Relaxed structures: PtSSe

The amount of As in a sheet of PtSSe was varied, by putting it in place of one S atom in cells of 36, 24 and 12 atoms. In each cell the atoms and the in-plane lattice relaxed.

A sheet of PtSSe, relaxed in PBEsol (VASP):
6
Lattice="6.2627 0 0 0 3.6124 0 0 0 15.5906" pbc="T T F"
Se 3.654 0.903 6.49
S 0.519 2.709 6.583
Pt 1.522 0.903 7.786
Pt 4.741 2.709 7.804
S 5.744 0.903 9.008
Se 2.609 2.709 9.101

As substituting for S in a sheet of PtSSe, 8.33% As, relaxed in PBEsol (VASP):
36
Lattice="-6.2902 10.8915 0 -6.2902 -10.8915 0 0 0 15.5906" pbc="T T F"
As -5.763 -8.169 6.548
Se -8.911 -2.725 6.508
Se -2.621 -2.721 6.508
Se -8.879 0.872 6.485
Se -2.66 0.897 6.505
Se -2.66 4.549 6.505
Se -8.879 4.574 6.485
S -5.76 -4.484 6.587
S -5.768 -0.909 6.6
S -5.771 2.723 6.606
S -5.768 6.355 6.6
S -5.76 9.93 6.587
Pt -4.74 -6.29 7.738
Pt -11.03 0.844 7.738
Pt -7.817 -4.534 7.798
Pt -4.753 -2.706 7.806
Pt -7.81 -0.922 7.82
Pt -1.527 -0.911 7.798
Pt -4.78 0.907 7.805
Pt -7.826 2.723 7.787
Pt -1.572 2.723 7.779
Pt -4.78 4.539 7.805
Pt -7.81 6.367 7.82
Pt -4.753 8.152 7.806
S -6.792 -9.968 8.931
S -6.792 -6.369 8.931
S -6.803 -2.735 9.015
S -6.834 0.911 9.006
Se -10 2.723 9.009
S -6.834 4.534 9.006
S -6.803 8.181 9.015
Se -9.948 -4.554 9.108
Se -3.658 -0.892 9.108
Se -3.624 -4.468 9.158
Se -9.914 -0.978 9.158
Se -3.756 2.723 9.162

As substituting for S in a sheet of PtSSe, 12.5% As, relaxed in PBEsol (VASP):
24
Lattice="-6.3021 7.2817 0 -6.3021 -7.2817 0 0 0 15.5906" pbc="T T F"
Se -8.96 -2.735 6.523
Se -2.6 -2.703 6.485
Se -8.902 0.883 6.485
Se -2.658 0.915 6.523
As -5.771 -4.551 6.563
S -5.769 -0.863 6.594
S -5.782 2.731 6.614
S -5.769 6.324 6.594
Pt -4.748 -2.667 7.746
Pt -11.05 0.846 7.746
Pt -7.868 -4.551 7.804
Pt -7.826 -0.917 7.8
Pt -1.524 -0.903 7.8
Pt -4.783 0.926 7.818
Pt -7.844 2.731 7.786
Pt -4.783 4.536 7.818
S -6.795 -6.356 8.947
S -6.795 -2.746 8.947
S -6.852 0.914 8.999
Se -10.018 2.731 9.011
S -6.852 4.547 8.999
Se -9.927 -0.986 9.15
Se -3.625 -0.834 9.15
Se -3.748 2.731 9.186

As substituting for S in a sheet of PtSSe, 25% As, relaxed in PBEsol (VASP):
12
Lattice="0 -7.3265 0 6.3495 3.6633 0 0 0 15.5906" pbc="T T F"
Se 3.697 -2.726 6.515
Se 3.697 0.895 6.515
As 0.532 -4.579 6.601
S 0.539 -0.916 6.605
Pt 1.558 -2.701 7.779
Pt 4.773 -0.916 7.812
Pt 1.558 0.869 7.779
Pt 4.802 2.747 7.77
S 5.828 -2.749 8.938
S 5.828 0.917 8.938
Se 2.636 -4.579 9.027
Se 2.649 -0.916 9.264
